Computed properties of ZrTiNb2Si8 (C222)

ZrTiNb2Si8 was derived from TiNbSi4 (F222; itself made from TiSi2 by substitution) by replacing 50% of the Ti by Zr in an ordered pattern.

We optimised the atoms and lattice with plane-wave r2SCAN in VASP, keeping the symmetry. For comparison we relaxed it with PBEsol (Quantum ESPRESSO) and the machine-learned potential PET-OMat-S.

Computing times, on virtual CPUs of a shared Intel Xeon server
Method | k-points | One run
r2SCAN (VASP) | 7×6×6 | not given
r2SCAN (GPAW) | 7×6×6 | 3.7 min on 8 CPUs
PBEsol (Quantum ESPRESSO) | 7×6×6 | not given
revTPSS (VASP) | 7×6×6 | not given
PET-OMat-S | n/a | under 1 s on 1 CPU
One run is the wall time to compute the 12-atom cell from scratch, at fixed geometry with those k-points, plus any analysis of its bands, orbitals and charges, which differs between methods.

The density of states is a broadened average over interpolated bands, and can be 20% or more from the value at the Fermi level itself.

Property | Method and value
Formation energy (eV/atom) | r2SCAN gives −0.519, PBEsol gives −0.658, PET-OMat-S gives −0.543
Volume per atom (Å³) | r2SCAN gives 14.89, PBEsol gives 14.64, PET-OMat-S gives 15.06
Bulk modulus (GPa) | PET-OMat-S gives 151
Density of states within 0.4 eV of E_F (states/eV per atom) | r2SCAN gives 0.25, PBEsol gives 0.27

It has no band gap in r2SCAN.

At 0 K, PET-OMat-S finds no imaginary vibration in a supercell of 24 atoms. Its r2SCAN energy of mixing from TiNbSi4 and ZrNbSi4 in the F222 structure is +4 meV/atom.

The crystal is orthorhombic (C222). Its primitive cell in extended XYZ format, in Å:
12
Lattice="0 0 -4.8833 -4.2123 -4.3419 0 -4.2123 4.3419 0" pbc="T T T"
Si -5.478 0 -2.442
Si -1.318 0 0
Si -2.946 0 -2.442
Si -7.106 0 0
Si -3.433 -2.124 -3.694
Si -3.433 2.124 -1.189
Si -4.992 2.124 -3.694
Si -4.992 -2.124 -1.189
Zr 0 0 -2.442
Ti -4.212 0 0
Nb -2.106 -2.171 -1.231
Nb -2.106 2.171 -3.652